Crystal record: KZnVF7 (Cmcm)

The starting structure is that of RbCdZrF7 (Cmcm), with Zr replaced by V, Cd replaced by Zn, and Rb replaced by K.

Method
VASP relaxed the atoms and the lattice in PBE+U, with PBE PAW potentials (F, K_sv, V_pv, Zn), a 520 eV cutoff, Gaussian smearing of 0.05 eV, U = 3.25 eV on V d and 4×4×3 k-points along the computed cell's own vectors. r2SCAN was run once at that geometry, with no U, from the same starting spins. The spins are collinear and spin–orbit coupling is left out, so no moment has an orbital part. An atom's moment is the part within a sphere round it, so the atoms' moments needn't add up to the cell's. In a test, such moments on V to Ni lay typically 0.2 to 0.4 μB from measured ordered moments. In a test, a search of spin orders like the one below ended with antiparallel spins for three in four known antiferromagnets, and with parallel ones for seven in eight ferromagnets.

Computing times, on virtual CPUs of a shared Intel Xeon server
Method | k-points | Work | Runs | Total CPU time
PBE+U (VASP) | 4×4×3 | 1 cell of 20 atoms, relaxed | 5 | 1.7 h
r2SCAN (VASP) | 4×4×3 | 1 cell of 20 atoms, fixed geometry | 1 | 81 min
A total includes any relaxation, mostly from another method's geometry, and further runs for band edges, spin states, other properties or references, whose cells and meshes can differ.

A machine-learned potential finds that the relaxed structure, once disturbed, distorts and gains about 6 meV per atom or more. The PBE+U formation energy is against the pure elements, each relaxed by the same method but with no U on V. It includes the fitted corrections of Wang et al. (2021) that the Materials Project uses: −0.462 eV for each F and −1.700 eV for each V. In a test on known compounds, such values lay typically 0.05 eV per atom from measured enthalpies, and over 0.18 in one case of ten. It doesn't show whether the crystal is stable against other compounds.

Structure
The crystal is orthorhombic, Cmcm (No. 63), with a = 6.411 Å, b = 10.596 Å, c = 7.941 Å. These and the sites are of the conventional cell, and the computed one has 20 atoms.

Element | Site | Position | Spin moment in PBE+U (μB) | Spin moment in r2SCAN (μB)
F | 8f | 0, 0.1959, 0.0099 | 0.01 | 0.01
F | 8g | 0.3010, 0.1377, 1/4 | 0.00 | 0.00
F | 8g | 0.1803, 0.3432, 1/4 | −0.02 | −0.02
F | 4c | 0, 0.0120, 1/4 | −0.03 | −0.03
K | 4b | 0, 1/2, 0 | 0.00 | 0.00
V | 4c | 0, 0.1890, 1/4 | 1.01 | 1.00
Zn | 4c | 0, 0.2003, 3/4 | 0.00 | 0.00

Results
Property | Method and value
Net spin moment of the 20-atom cell | PBE+U gives 2.00 μB, r2SCAN gives 2.00 μB
Formation energy | PBE+U gives −2.922 eV/atom
Volume | PBE+U gives 13.48 Å³ per atom

In PBE+U the state given has parallel spins, and a gap at the computed k-points. Its spins started with sizes of 3 μB on V. The crystal was first relaxed from a start with parallel spins, and one other pattern of signs was then tried at that geometry. The first state is the one given. The other had antiparallel spins that cancel, and lay within 1 meV per atom of V of it, above or below. So small a difference leaves the true order open. The relaxation kept the symmetry of the atoms and their starting spins. Any distortions of under 0.02 Å were then averaged out.